Relaxed structures: GeSe

The amount of Al in GeSe was varied, by putting it in place of one Ge atom in cells of 32, 16 and 8 atoms. In each cell the atoms and the lattice relaxed.

GeSe (Pnma), relaxed in rVV10 (Quantum ESPRESSO):
{"group": "Pnma", "cell": {"a": 11.294, "b": 3.95, "c": 4.484}, "sites": [["Ge", "4c", 0.1275, 0.25, 0.121], ["Se", "4c", 0.1451, 0.75, 0.5093]]}

Al substituting for Ge in GeSe (Pnma), 6.25% Al, relaxed in rev-vdW-DF2 (VASP):
32
Lattice="0.0117 0.0281 -8.4933 0.0357 -7.7874 -4.223 -11.2818 0.0433 0.0133" pbc="T T T"
Ge -4.117 -6.763 -11.016
Se -9.699 -5.037 -10.843
Se -1.566 -6.763 -10.663
Ge -7.101 -4.879 -10.209
Ge -1.425 -4.801 -8.922
Ge -1.477 -0.918 -8.907
Se -3.998 -4.824 -8.545
Se -7.35 -2.923 -8.49
Se -4.026 -0.941 -8.544
Se -7.374 -6.752 -8.378
Ge -9.907 -2.923 -8.014
Ge -9.952 -6.761 -7.889
Ge -4.188 -6.766 -6.803
Ge -4.2 -2.887 -6.799
Se -1.631 -6.765 -6.39
Se -1.617 -2.87 -6.416
Se -9.638 -0.897 -6.423
Se -9.578 -4.784 -6.147
Ge -6.921 -4.757 -5.947
Ge -7.049 -0.941 -5.874
Ge -1.42 -4.791 -4.663
Ge -1.424 -0.908 -4.678
Se -3.967 -4.822 -4.276
Se -4.007 -0.932 -4.302
Se -6.907 -6.758 -4.228
Se -7.34 -2.833 -4.129
Ge -9.931 -3.086 -3.957
Al -9.277 -6.981 -3.886
Ge -4.187 -2.875 -2.546
Se -1.616 -2.883 -2.169
Ge -7.112 -0.994 -1.727
Se -9.752 -0.647 -1.691

Al substituting for Ge in GeSe (Pnma), 12.5% Al, relaxed in rev-vdW-DF2 (VASP):
16
Lattice="-0.0068 3.8065 4.6662 -0.0068 -3.8065 4.6662 10.5107 0 -0.0175" pbc="T T T"
Ge 6.527 0.952 1.741
Se 1.503 -0.971 2.276
Se 9.068 0.952 2.394
Ge 4.018 -0.99 2.941
Ge 9.466 -1.095 4.048
Ge 9.466 2.998 4.048
Se 3.399 -2.855 4.604
Se 3.724 0.952 4.624
Se 6.888 -0.995 4.672
Se 6.888 2.899 4.672
Ge 1.209 0.952 5.211
Al 0.888 -2.855 5.478
Ge 6.453 0.952 6.336
Se 1.496 -0.932 6.942
Se 8.973 0.952 6.928
Ge 4.011 -0.913 7.607

Al substituting for Ge in GeSe (Pnma), 25% Al, relaxed in rev-vdW-DF2 (VASP):
8
Lattice="0 3.698 0 -0.0674 0 4.723 10.781 0 -0.1933" pbc="T T T"
Al 0.397 0.924 1.045
Ge 5.99 0.924 1.308
Se 9.108 0.924 2.221
Se 1.589 2.773 2.228
Ge 4.707 2.773 3.206
Ge 10.382 2.773 3.604
Se 6.923 2.773 4.575
Se 3.691 0.924 4.655

Al substituting for Ge in GeSe (Pnma), 25% Al, relaxed in rVV10 (Quantum ESPRESSO):
8
Lattice="0 3.757 0 -0.0726 0 4.8569 10.8373 0 -0.2099" pbc="T T T"
Al 0.393 0.939 1.096
Ge 6.071 0.939 1.308
Se 9.154 0.939 2.287
Se 1.58 2.818 2.274
Ge 4.695 2.818 3.313
Ge 10.421 2.818 3.698
Se 6.977 2.818 4.688
Se 3.696 0.939 4.78
